Relaxed structures: YCo2NiGa4

A uniaxial stress strained YCo2NiGa4 along [0001]. Positive strain is tensile. Indices refer to the conventional cell of the ordered crystal (R-3m). The atoms and the rest of the lattice relaxed, so that the only stress is the imposed one.

YCo2NiGa4 (R-3m), relaxed in PBEsol:
{"group": "R-3m", "cell": {"a": 4.008, "c": 25.2}, "sites": [["Co", "6c", 0, 0, 0.2295], ["Ga", "6c", 0, 0, 0.1308], ["Ga", "6c", 0, 0, 0.4033], ["Ni", "3b", 0, 0, 0.5], ["Y", "3a", 0, 0, 0]]}

YCo2NiGa4 (R-3m), relaxed in r2SCAN+rVV10:
{"group": "R-3m", "cell": {"a": 4.006, "c": 25.374}, "sites": [["Co", "6c", 0, 0, 0.2288], ["Ga", "6c", 0, 0, 0.1309], ["Ga", "6c", 0, 0, 0.4042], ["Ni", "3b", 0, 0, 0.5], ["Y", "3a", 0, 0, 0]]}

YCo2NiGa4 (R-3m), relaxed in HSE06:
{"group": "R-3m", "cell": {"a": 4.007, "c": 25.651}, "sites": [["Co", "6c", 0, 0, 0.2277], ["Ga", "6c", 0, 0, 0.1309], ["Ga", "6c", 0, 0, 0.4045], ["Ni", "3b", 0, 0, 0.5], ["Y", "3a", 0, 0, 0]]}

YCo2NiGa4 (R-3m), relaxed in HISS:
{"group": "R-3m", "cell": {"a": 3.981, "c": 25.58}, "sites": [["Co", "6c", 0, 0, 0.2272], ["Ga", "6c", 0, 0, 0.131], ["Ga", "6c", 0, 0, 0.4051], ["Ni", "3b", 0, 0, 0.5], ["Y", "3a", 0, 0, 0]]}

YCo2NiGa4 (R-3m), -0.5% uniaxial strain along [0001], relaxed in r2SCAN:
{"group": "R-3m", "cell": {"a": 4.022, "c": 25.375}, "sites": [["Co", "6c", 0, 0, 0.2288], ["Ga", "6c", 0, 0, 0.1309], ["Ga", "6c", 0, 0, 0.4042], ["Ni", "3b", 0, 0, 0.5], ["Y", "3a", 0, 0, 0]]}

YCo2NiGa4 (R-3m), -0.5% uniaxial strain along [0001], relaxed in PBEsol:
{"group": "R-3m", "cell": {"a": 4.012, "c": 25.074}, "sites": [["Co", "6c", 0, 0, 0.2297], ["Ga", "6c", 0, 0, 0.1307], ["Ga", "6c", 0, 0, 0.4031], ["Ni", "3b", 0, 0, 0.5], ["Y", "3a", 0, 0, 0]]}

YCo2NiGa4 (R-3m), -0.5% uniaxial strain along [0001], relaxed in r2SCAN+rVV10:
{"group": "R-3m", "cell": {"a": 4.01, "c": 25.247}, "sites": [["Co", "6c", 0, 0, 0.229], ["Ga", "6c", 0, 0, 0.1308], ["Ga", "6c", 0, 0, 0.404], ["Ni", "3b", 0, 0, 0.5], ["Y", "3a", 0, 0, 0]]}

YCo2NiGa4 (R-3m), -0.5% uniaxial strain along [0001], relaxed in HSE06:
{"group": "R-3m", "cell": {"a": 4.011, "c": 25.523}, "sites": [["Co", "6c", 0, 0, 0.2279], ["Ga", "6c", 0, 0, 0.1309], ["Ga", "6c", 0, 0, 0.4043], ["Ni", "3b", 0, 0, 0.5], ["Y", "3a", 0, 0, 0]]}

YCo2NiGa4 (R-3m), -0.5% uniaxial strain along [0001], relaxed in HISS:
{"group": "R-3m", "cell": {"a": 3.985, "c": 25.443}, "sites": [["Co", "6c", 0, 0, 0.2274], ["Ga", "6c", 0, 0, 0.1309], ["Ga", "6c", 0, 0, 0.405], ["Ni", "3b", 0, 0, 0.5], ["Y", "3a", 0, 0, 0]]}

YCo2NiGa4 (R-3m), -1% uniaxial strain along [0001], relaxed in r2SCAN:
{"group": "R-3m", "cell": {"a": 4.025, "c": 25.247}, "sites": [["Co", "6c", 0, 0, 0.2289], ["Ga", "6c", 0, 0, 0.1308], ["Ga", "6c", 0, 0, 0.404], ["Ni", "3b", 0, 0, 0.5], ["Y", "3a", 0, 0, 0]]}

YCo2NiGa4 (R-3m), -1% uniaxial strain along [0001], relaxed in PBEsol:
{"group": "R-3m", "cell": {"a": 4.016, "c": 24.948}, "sites": [["Co", "6c", 0, 0, 0.2299], ["Ga", "6c", 0, 0, 0.1306], ["Ga", "6c", 0, 0, 0.4029], ["Ni", "3b", 0, 0, 0.5], ["Y", "3a", 0, 0, 0]]}

YCo2NiGa4 (R-3m), -1% uniaxial strain along [0001], relaxed in r2SCAN+rVV10:
{"group": "R-3m", "cell": {"a": 4.014, "c": 25.12}, "sites": [["Co", "6c", 0, 0, 0.2292], ["Ga", "6c", 0, 0, 0.1307], ["Ga", "6c", 0, 0, 0.4038], ["Ni", "3b", 0, 0, 0.5], ["Y", "3a", 0, 0, 0]]}

YCo2NiGa4 (R-3m), -1% uniaxial strain along [0001], relaxed in HSE06:
{"group": "R-3m", "cell": {"a": 4.015, "c": 25.395}, "sites": [["Co", "6c", 0, 0, 0.2281], ["Ga", "6c", 0, 0, 0.1308], ["Ga", "6c", 0, 0, 0.4042], ["Ni", "3b", 0, 0, 0.5], ["Y", "3a", 0, 0, 0]]}

YCo2NiGa4 (R-3m), -1% uniaxial strain along [0001], relaxed in HISS:
{"group": "R-3m", "cell": {"a": 3.989, "c": 25.315}, "sites": [["Co", "6c", 0, 0, 0.2276], ["Ga", "6c", 0, 0, 0.1308], ["Ga", "6c", 0, 0, 0.4048], ["Ni", "3b", 0, 0, 0.5], ["Y", "3a", 0, 0, 0]]}

YCo2NiGa4 (R-3m), -1.5% uniaxial strain along [0001], relaxed in r2SCAN:
{"group": "R-3m", "cell": {"a": 4.029, "c": 25.12}, "sites": [["Co", "6c", 0, 0, 0.2291], ["Ga", "6c", 0, 0, 0.1307], ["Ga", "6c", 0, 0, 0.4038], ["Ni", "3b", 0, 0, 0.5], ["Y", "3a", 0, 0, 0]]}

YCo2NiGa4 (R-3m), -1.5% uniaxial strain along [0001], relaxed in PBEsol:
{"group": "R-3m", "cell": {"a": 4.02, "c": 24.822}, "sites": [["Co", "6c", 0, 0, 0.2301], ["Ga", "6c", 0, 0, 0.1305], ["Ga", "6c", 0, 0, 0.4027], ["Ni", "3b", 0, 0, 0.5], ["Y", "3a", 0, 0, 0]]}

YCo2NiGa4 (R-3m), -1.5% uniaxial strain along [0001], relaxed in r2SCAN+rVV10:
{"group": "R-3m", "cell": {"a": 4.018, "c": 24.993}, "sites": [["Co", "6c", 0, 0, 0.2293], ["Ga", "6c", 0, 0, 0.1306], ["Ga", "6c", 0, 0, 0.4036], ["Ni", "3b", 0, 0, 0.5], ["Y", "3a", 0, 0, 0]]}

YCo2NiGa4 (R-3m), -1.5% uniaxial strain along [0001], relaxed in HSE06:
{"group": "R-3m", "cell": {"a": 4.019, "c": 25.266}, "sites": [["Co", "6c", 0, 0, 0.2283], ["Ga", "6c", 0, 0, 0.1307], ["Ga", "6c", 0, 0, 0.404], ["Ni", "3b", 0, 0, 0.5], ["Y", "3a", 0, 0, 0]]}

YCo2NiGa4 (R-3m), -1.5% uniaxial strain along [0001], relaxed in HISS:
{"group": "R-3m", "cell": {"a": 3.993, "c": 25.188}, "sites": [["Co", "6c", 0, 0, 0.2278], ["Ga", "6c", 0, 0, 0.1307], ["Ga", "6c", 0, 0, 0.4046], ["Ni", "3b", 0, 0, 0.5], ["Y", "3a", 0, 0, 0]]}

YCo2NiGa4 (R-3m), -1.5% uniaxial strain along [0001], other dimensions held, relaxed in r2SCAN:
{"group": "R-3m", "cell": {"a": 4.018, "c": 25.12}, "sites": [["Co", "6c", 0, 0, 0.2292], ["Ga", "6c", 0, 0, 0.1307], ["Ga", "6c", 0, 0, 0.4038], ["Ni", "3b", 0, 0, 0.5], ["Y", "3a", 0, 0, 0]]}

YCo2NiGa4 (R-3m), -1.5% uniaxial strain along [0001], other dimensions held, relaxed in PBEsol:
{"group": "R-3m", "cell": {"a": 4.008, "c": 24.822}, "sites": [["Co", "6c", 0, 0, 0.2301], ["Ga", "6c", 0, 0, 0.1305], ["Ga", "6c", 0, 0, 0.4026], ["Ni", "3b", 0, 0, 0.5], ["Y", "3a", 0, 0, 0]]}

YCo2NiGa4 (R-3m), -1.5% uniaxial strain along [0001], other dimensions held, relaxed in r2SCAN+rVV10:
{"group": "R-3m", "cell": {"a": 4.006, "c": 24.993}, "sites": [["Co", "6c", 0, 0, 0.2294], ["Ga", "6c", 0, 0, 0.1306], ["Ga", "6c", 0, 0, 0.4036], ["Ni", "3b", 0, 0, 0.5], ["Y", "3a", 0, 0, 0]]}

YCo2NiGa4 (R-3m), -1.5% uniaxial strain along [0001], other dimensions held, relaxed in HSE06:
{"group": "R-3m", "cell": {"a": 4.007, "c": 25.266}, "sites": [["Co", "6c", 0, 0, 0.2284], ["Ga", "6c", 0, 0, 0.1307], ["Ga", "6c", 0, 0, 0.4039], ["Ni", "3b", 0, 0, 0.5], ["Y", "3a", 0, 0, 0]]}

YCo2NiGa4 (R-3m), -1.5% uniaxial strain along [0001], other dimensions held, relaxed in HISS:
{"group": "R-3m", "cell": {"a": 3.981, "c": 25.188}, "sites": [["Co", "6c", 0, 0, 0.2279], ["Ga", "6c", 0, 0, 0.1307], ["Ga", "6c", 0, 0, 0.4045], ["Ni", "3b", 0, 0, 0.5], ["Y", "3a", 0, 0, 0]]}
